Relaxed structures: NaNbO2

Films of NaNbO2 with (11-20) faces were cut to different thicknesses. Each has the bulk's composition, and bare surfaces. The in-plane lattice was held at the bulk's, and all atoms relaxed.

NaNbO2 (P63/mmc), relaxed in PBE (Quantum ESPRESSO):
{"group": "P6_3/mmc", "cell": {"a": 2.978, "c": 11.682}, "sites": [["Na", "2a", 0, 0, 0], ["Nb", "2d", "1/3", "2/3", 0.75], ["O", "4f", "1/3", "2/3", 0.1381]]}

The (11-20) surface of NaNbO2 (P63/mmc), 4.5 Å film, relaxed in PBE (Quantum ESPRESSO):
24
Lattice="11.6832 0 0 0 5.1586 0 0 0 15.9766" pbc="T T F"
Na 0 2.579 6.098
Na 5.842 2.579 6.098
O 7.355 0.934 6.476
O 10.169 0.934 6.476
O 1.514 4.224 6.476
O 4.328 4.224 6.476
Nb 2.921 0.313 6.621
Nb 8.762 4.846 6.621
Na 0 0 7.988
Na 5.842 0 7.988
O 1.669 1.567 7.988
O 4.173 1.567 7.988
Nb 8.762 2.001 7.988
Nb 2.921 3.157 7.988
O 7.51 3.591 7.988
O 10.015 3.591 7.988
Nb 2.921 0.313 9.356
Nb 8.762 4.846 9.356
O 7.355 0.934 9.501
O 10.169 0.934 9.501
O 1.514 4.224 9.501
O 4.328 4.224 9.501
Na 0 2.579 9.878
Na 5.842 2.579 9.878

The (11-20) surface of NaNbO2 (P63/mmc), 6.0 Å film, relaxed in PBE (Quantum ESPRESSO):
32
Lattice="11.6832 0 0 0 5.1586 0 0 0 17.4649" pbc="T T F"
Na 0 2.579 6.063
Na 5.842 2.579 6.063
O 7.408 0.9 6.553
O 10.117 0.9 6.553
O 1.566 4.259 6.553
O 4.275 4.259 6.553
Nb 2.921 0.467 6.674
Nb 8.762 4.692 6.674
Nb 8.762 1.939 7.925
Nb 2.921 3.22 7.925
Na 0 0 7.996
Na 5.842 0 7.996
O 1.648 1.544 7.982
O 4.194 1.544 7.982
O 7.489 3.614 7.982
O 10.035 3.614 7.982
Nb 2.921 0.641 9.54
O 7.489 1.035 9.483
O 10.035 1.035 9.483
Na 0 2.579 9.469
Na 5.842 2.579 9.469
O 1.648 4.124 9.483
O 4.194 4.124 9.483
Nb 8.762 4.518 9.54
Nb 8.762 2.112 10.791
Nb 2.921 3.046 10.791
O 1.566 1.679 10.912
O 4.275 1.679 10.912
O 7.408 3.479 10.912
O 10.117 3.479 10.912
Na 0 0 11.402
Na 5.842 0 11.402

The (11-20) surface of NaNbO2 (P63/mmc), 7.4 Å film, relaxed in PBE (Quantum ESPRESSO):
40
Lattice="11.6832 0 0 0 5.1586 0 0 0 18.9531" pbc="T T F"
Na 0 2.579 6.112
Na 5.842 2.579 6.112
O 7.398 0.858 6.528
O 10.127 0.858 6.528
O 1.557 4.3 6.528
O 4.285 4.3 6.528
Nb 2.921 0.479 6.661
Nb 8.762 4.68 6.661
Na 0 0 7.957
Na 5.842 0 7.957
O 1.635 1.608 7.987
O 4.207 1.608 7.987
Nb 8.762 1.905 7.951
Nb 2.921 3.253 7.951
O 7.476 3.551 7.987
O 10.049 3.551 7.987
Nb 2.921 0.741 9.477
O 7.489 1.02 9.477
O 10.036 1.02 9.477
Na 0 2.579 9.477
Na 5.842 2.579 9.477
O 1.648 4.139 9.477
O 4.194 4.139 9.477
Nb 8.762 4.418 9.477
Na 0 0 10.996
Na 5.842 0 10.996
O 1.635 1.608 10.966
O 4.207 1.608 10.966
Nb 8.762 1.905 11.002
Nb 2.921 3.253 11.002
O 7.476 3.551 10.966
O 10.049 3.551 10.966
Nb 2.921 0.479 12.292
Nb 8.762 4.68 12.292
O 7.398 0.858 12.425
O 10.127 0.858 12.425
O 1.557 4.3 12.425
O 4.285 4.3 12.425
Na 0 2.579 12.841
Na 5.842 2.579 12.841
